Relaxed structures: Li6NBr3

Hydrostatic pressure was applied to Li6NBr3. The atoms and the lattice relaxed at each pressure.

Li6NBr3 (Fm-3m), unstable to distortion according to a learned potential, relaxed in PBEsol (VASP):
{"group": "Fm-3m", "cell": {"a": 8.881}, "sites": [["Br", "4a", 0, 0, 0], ["Br", "8c", 0.25, 0.25, 0.25], ["Li", "24e", 0, 0, 0.2872], ["N", "4b", 0, 0, 0.5]]}

Li6NBr3 (Fm-3m), at 4 GPa, relaxed in PBEsol (VASP):
{"group": "Fm-3m", "cell": {"a": 8.555}, "sites": [["Br", "4a", 0, 0, 0], ["Br", "8c", 0.25, 0.25, 0.25], ["Li", "24e", 0, 0, 0.284], ["N", "4b", 0, 0, 0.5]]}

Li6NBr3 (Fm-3m), at 8 GPa, relaxed in PBEsol (VASP):
{"group": "Fm-3m", "cell": {"a": 8.337}, "sites": [["Br", "4a", 0, 0, 0], ["Br", "8c", 0.25, 0.25, 0.25], ["Li", "24e", 0, 0, 0.2822], ["N", "4b", 0, 0, 0.5]]}

Li6NBr3 (Fm-3m), at 12 GPa, relaxed in PBEsol (VASP):
{"group": "Fm-3m", "cell": {"a": 8.172}, "sites": [["Br", "4a", 0, 0, 0], ["Br", "8c", 0.25, 0.25, 0.25], ["Li", "24e", 0, 0, 0.2809], ["N", "4b", 0, 0, 0.5]]}

Li6NBr3 (Fm-3m), at 16 GPa, relaxed in PBEsol (VASP):
{"group": "Fm-3m", "cell": {"a": 8.039}, "sites": [["Br", "4a", 0, 0, 0], ["Br", "8c", 0.25, 0.25, 0.25], ["Li", "24e", 0, 0, 0.2799], ["N", "4b", 0, 0, 0.5]]}
